Relaxed structures: Zn4Al3

Films of Zn4Al3 with (0001) faces were cut to different thicknesses. Each has the bulk's composition, and bare surfaces. The in-plane lattice was held at the bulk's, and all atoms relaxed.

The (0001) surface of Zn4Al3 (P63/m), 4.6 Å film, relaxed in r2SCAN:
14
Lattice="7.3169 0 0 -3.6585 6.3366 0 0 0 15.3006" pbc="T T F"
Zn 0 4.224 6.337
Zn 3.158 0.629 6.448
Al 0.513 1.539 6.432
Zn 5.193 2.421 6.448
Zn 2.624 3.287 6.448
Al -2.583 5.123 6.432
Al 2.07 6.012 6.432
Al 1.589 0.325 8.869
Al 6.241 1.214 8.869
Zn 1.034 3.05 8.852
Zn -1.534 3.916 8.852
Al 3.145 4.798 8.869
Zn 0.5 5.707 8.852
Zn 3.658 2.112 8.963

The (0001) surface of Zn4Al3 (P63/m), 4.6 Å film, relaxed in PBEsol:
14
Lattice="7.324 0 0 -3.662 6.3428 0 0 0 15.3006" pbc="T T F"
Al 0.517 1.545 6.424
Zn 0 4.229 6.366
Al -2.582 5.123 6.424
Al 2.066 6.018 6.424
Zn 3.164 0.632 6.455
Zn 5.194 2.424 6.455
Zn 2.628 3.286 6.455
Zn 1.034 3.056 8.845
Zn -1.532 3.919 8.845
Zn 0.498 5.71 8.845
Al 1.596 0.325 8.876
Al 6.244 1.22 8.876
Zn 3.662 2.114 8.934
Al 3.145 4.798 8.876

The (0001) surface of Zn4Al3 (P63/m), 6.9 Å film, relaxed in r2SCAN:
21
Lattice="7.3169 0 0 -3.6585 6.3366 0 0 0 17.6011" pbc="T T F"
Zn 3.153 0.621 6.471
Al 0.523 1.548 6.482
Zn 5.203 2.42 6.471
Zn 2.62 3.296 6.471
Zn 0 4.224 6.473
Al -2.579 5.109 6.482
Al 2.056 6.016 6.482
Al 1.588 0.322 8.801
Al 6.244 1.214 8.801
Zn 3.658 2.112 8.801
Zn 1.034 3.037 8.801
Zn -1.546 3.923 8.801
Al 3.143 4.8 8.801
Zn 0.511 5.714 8.801
Zn 3.153 0.621 11.13
Al 0.523 1.548 11.119
Zn 5.203 2.42 11.13
Zn 2.62 3.296 11.13
Zn 0 4.224 11.129
Al -2.579 5.109 11.119
Al 2.056 6.016 11.119

The (0001) surface of Zn4Al3 (P63/m), 6.9 Å film, relaxed in PBEsol:
21
Lattice="7.324 0 0 -3.662 6.3428 0 0 0 17.6011" pbc="T T F"
Zn 3.16 0.625 6.485
Al 0.526 1.555 6.476
Zn 5.203 2.425 6.485
Zn 2.623 3.293 6.485
Zn 0 4.229 6.495
Al -2.578 5.11 6.476
Al 2.052 6.021 6.476
Al 1.598 0.321 8.801
Al 6.247 1.223 8.801
Zn 3.662 2.114 8.801
Zn 1.037 3.044 8.801
Zn -1.544 3.923 8.801
Al 3.141 4.799 8.801
Zn 0.507 5.719 8.801
Zn 3.16 0.625 11.116
Al 0.526 1.555 11.125
Zn 5.203 2.425 11.116
Zn 2.623 3.293 11.116
Zn 0 4.229 11.106
Al -2.578 5.11 11.125
Al 2.052 6.021 11.125

The (0001) surface of Zn4Al3 (P63/m), 9.2 Å film, relaxed in r2SCAN:
28
Lattice="7.3169 0 0 -3.6585 6.3366 0 0 0 19.9017" pbc="T T F"
Zn 0 4.224 6.45
Zn 3.16 0.615 6.48
Al 0.543 1.556 6.516
Zn 5.205 2.429 6.48
Zn 2.611 3.293 6.48
Al -2.582 5.089 6.516
Al 2.039 6.028 6.516
Al 1.593 0.309 8.815
Al 6.252 1.225 8.815
Zn 3.658 2.112 8.818
Zn 1.046 3.038 8.821
Zn -1.55 3.912 8.821
Al 3.13 4.802 8.815
Zn 0.505 5.723 8.821
Zn 3.154 0.613 11.08
Al 0.529 1.534 11.087
Zn 5.209 2.425 11.08
Zn 2.613 3.299 11.08
Zn 0 4.224 11.084
Al -2.594 5.112 11.087
Al 2.065 6.027 11.087
Al 1.619 0.308 13.385
Al 6.24 1.248 13.385
Zn 1.047 3.044 13.422
Zn -1.546 3.908 13.422
Al 3.116 4.78 13.385
Zn 0.499 5.722 13.422
Zn 3.658 2.112 13.452

The (0001) surface of Zn4Al3 (P63/m), 9.2 Å film, relaxed in PBEsol:
28
Lattice="7.324 0 0 -3.662 6.3428 0 0 0 19.9017" pbc="T T F"
Zn 3.167 0.622 6.484
Al 0.542 1.565 6.507
Zn 5.202 2.431 6.484
Zn 2.617 3.289 6.484
Zn 0 4.229 6.474
Al -2.578 5.091 6.507
Al 2.036 6.03 6.507
Al 1.601 0.313 8.815
Al 6.252 1.231 8.815
Zn 3.662 2.114 8.818
Zn 1.048 3.049 8.824
Zn -1.545 3.911 8.824
Al 3.132 4.799 8.815
Zn 0.497 5.726 8.824
Zn 3.165 0.617 11.078
Al 0.53 1.543 11.086
Zn 5.207 2.432 11.078
Zn 2.614 3.294 11.078
Zn 0 4.229 11.084
Al -2.59 5.112 11.086
Al 2.061 6.03 11.086
Al 1.626 0.313 13.395
Al 6.24 1.252 13.395
Zn 3.662 2.114 13.427
Zn 1.045 3.053 13.417
Zn -1.54 3.911 13.417
Al 3.12 4.778 13.395
Zn 0.495 5.721 13.417

The (0001) surface of Zn4Al3 (P63/m), 11.5 Å film, relaxed in r2SCAN:
35
Lattice="7.3169 0 0 -3.6585 6.3366 0 0 0 22.2023" pbc="T T F"
Zn 3.162 0.611 6.544
Al 0.547 1.542 6.532
Zn 5.206 2.433 6.544
Zn 2.607 3.292 6.544
Al -2.596 5.091 6.532
Al 2.049 6.039 6.532
Zn 0 4.224 6.551
Al 1.589 0.311 8.821
Al 6.253 1.221 8.821
Al 3.133 4.805 8.821
Zn 3.658 2.112 8.854
Zn 1.048 3.034 8.857
Zn -1.555 3.912 8.857
Zn 0.507 5.727 8.857
Zn 3.148 0.61 11.101
Al 0.522 1.53 11.101
Zn 5.215 2.421 11.101
Zn 2.612 3.306 11.101
Zn 0 4.224 11.101
Al -2.594 5.12 11.101
Al 2.073 6.024 11.101
Zn 3.658 2.112 13.348
Zn 1.048 3.034 13.345
Zn -1.555 3.912 13.345
Zn 0.507 5.727 13.345
Al 1.589 0.311 13.381
Al 6.253 1.221 13.381
Al 3.133 4.805 13.381
Zn 3.162 0.611 15.658
Al 0.547 1.542 15.67
Zn 5.206 2.433 15.658
Zn 2.607 3.292 15.658
Zn 0 4.224 15.652
Al -2.596 5.091 15.67
Al 2.049 6.039 15.67

The (0001) surface of Zn4Al3 (P63/m), 11.5 Å film, relaxed in PBEsol:
35
Lattice="7.324 0 0 -3.662 6.3428 0 0 0 22.2023" pbc="T T F"
Al 0.551 1.552 6.539
Al -2.593 5.09 6.539
Al 2.042 6.044 6.539
Zn 3.168 0.618 6.564
Zn 5.205 2.435 6.564
Zn 2.613 3.29 6.564
Zn 0 4.229 6.581
Al 1.599 0.31 8.825
Al 6.255 1.23 8.825
Al 3.131 4.802 8.825
Zn 3.662 2.114 8.865
Zn 1.05 3.044 8.871
Zn -1.551 3.912 8.871
Zn 0.501 5.73 8.871
Zn 3.158 0.612 11.101
Al 0.526 1.534 11.101
Zn 5.215 2.428 11.101
Zn 2.613 3.302 11.101
Zn 0 4.229 11.101
Al -2.596 5.121 11.101
Al 2.071 6.031 11.101
Zn 3.662 2.114 13.337
Zn 1.05 3.044 13.331
Zn -1.551 3.912 13.331
Zn 0.501 5.73 13.331
Al 1.599 0.31 13.377
Al 6.255 1.23 13.377
Al 3.131 4.802 13.377
Zn 3.168 0.618 15.638
Zn 5.205 2.435 15.638
Zn 2.613 3.29 15.638
Zn 0 4.229 15.621
Al 0.551 1.552 15.663
Al -2.593 5.09 15.663
Al 2.042 6.044 15.663
